Crystal record: TiMoSe2O2 (P-6m2)

TiMoSe2O2 was built from TiMoS4 (P-6m2; itself made from MoS2 by substitution) by making a 2 + 2 superlattice of S and Se (0001) planes, then replacing S by O.

Structure relaxed by PBE+D3(BJ) in the program VASP.

Computing times, on virtual CPUs of a shared server
Method | k-points | One run
PBE+D3(BJ) (VASP) | 14×14×3 | 66 s on 1 CPU
One run is the wall time to compute the 6-atom cell from scratch, at fixed geometry with those k-points, plus any analysis of its bands, orbitals and charges, which differs between methods.

The density of states is a broadened average over interpolated bands, and can be 20% or more from the value at the Fermi level itself.

Formation energy (eV/atom): PBE+D3(BJ) gives −1.194
Volume per atom (Å³): PBE+D3(BJ) gives 14.99
Density of states at E_F (states/eV per atom): PBE+D3(BJ) gives 0.62

It has no band gap in PBE+D3(BJ), and the states at the Fermi level are mainly Ti d and Se p.

The crystal is hexagonal (P-6m2). Its primitive cell in extended XYZ format, in Å:
6
Lattice="-1.4714 2.5485 0 -1.4714 -2.5485 0 0 0 11.9941" pbc="T T T"
Se -1.471 -0.85 4.077
Se -1.471 -0.85 7.917
O -1.471 0.85 1.197
O -1.471 0.85 10.797
Ti -1.471 0.85 5.997
Mo -1.471 -0.85 0